Computed properties of Sc2In3GaN6 (P4mm)

The starting structure is that of ScN (Fm-3m), with 1/2 of the Sc replaced by In and 1/6 of the Sc replaced by Ga in one ordered arrangement.

How was it computed?
The geometry is from PBE (VASP, 520 eV cutoff) under symmetry constraints. Values from the machine-learned potential PET-OMAD-S follow a separate relaxation.

Computing times, on virtual CPUs of a shared server
Method | k-points | One run
PBE (VASP) | 7×7×2 | 2.6 min on 1 CPU
PET-OMAD-S | n/a | under 1 s on 1 CPU
One run is the wall time to compute the 12-atom cell from scratch, at fixed geometry with those k-points, plus any analysis of its bands, orbitals and charges, which differs between methods.

What does the calculation predict?
Band gap (eV): PBE gives 0.06
Formation energy (eV/atom): PBE gives −0.416, PET-OMAD-S gives −0.582
Volume per atom (Å³): PBE gives 12.10, PET-OMAD-S gives 11.69

mBJ in the program VASP has no result, as it failed a test of convergence.

What is known of its stability?
At 0 K, PET-OMAD-S finds it unstable, with imaginary vibration at the zone centre (down to 117i cm⁻¹).

Where are the atoms?
The crystal is tetragonal (P4mm). Its primitive cell in extended XYZ format, in Å:
12
Lattice="0 3.2493 0 0 0 3.2493 13.7562 0 0" pbc="T T T"
N 11.422 0 0
N 9.034 1.625 1.625
N 6.925 0 0
N 4.784 1.625 1.625
N 2.317 0 0
N 13.74 1.625 1.625
Sc 13.711 0 0
Sc 9.034 0 0
Ga 6.923 1.625 1.625
In 11.384 1.625 1.625
In 4.705 0 0
In 2.314 1.625 1.625

Sc has 6 N at 2.11 to 2.39 Å; In has 6 N at 2.22 to 2.47 Å; Ga has 6 N at 2.11 to 2.30 Å.